Crystal record: MnFe2Ni9 (P-3m1)

The starting structure is that of Ni3Fe (Pm-3m), with 1/3 of the Fe replaced by Mn in one ordered arrangement.

Method
We optimised the atoms and lattice with plane-wave PBE in VASP, keeping the symmetry. For comparison we relaxed it with the machine-learned potential PET-OMat-S.

Computing times, on virtual CPUs of a shared server
Method | k-points | One run
PBE (VASP) | 8×8×5 | 3.4 min on 8 CPUs
PET-OMat-S | n/a | under 1 s on 1 CPU
One run is the wall time to compute the 12-atom cell from scratch, at fixed geometry with those k-points, plus any analysis of its bands, orbitals and charges, which differs between methods.

The density of states is a broadened average over interpolated bands, and can be 20% or more from the value at the Fermi level itself. The formation energy's elemental references include antiferromagnetic fcc Mn. The spins were started parallel, and another order may lie lower.

Properties
Formation energy (eV/atom): PBE gives −0.103, PET-OMat-S gives −0.102
Spin moment per atom (μB): PBE gives 1.21
Volume per atom (Å³): PBE gives 11.20, PET-OMat-S gives 11.11
Bulk modulus (GPa): PET-OMat-S gives 179
Density of states within 0.4 eV of E_F (states/eV per atom): PBE gives 0.83

It has no band gap in PBE, and the states at the Fermi level are mainly Ni d.

Stability
At 0 K, PET-OMat-S finds no imaginary vibration in a supercell of 48 atoms.

Structure
data_MnFe2Ni9
_symmetry_space_group_name_H-M 'P-3m1'
_symmetry_Int_Tables_number 164
_cell_length_a 5.022
_cell_length_b 5.022
_cell_length_c 6.153
_cell_angle_alpha 90
_cell_angle_beta 90
_cell_angle_gamma 120
loop_
_atom_site_label
_atom_site_fract_x
_atom_site_fract_y
_atom_site_fract_z
Mn1 0 0 0
Fe1 0.6667 0.3333 0.3314
Ni1 0.1677 0.3354 0.3356
Ni2 0 0.5 0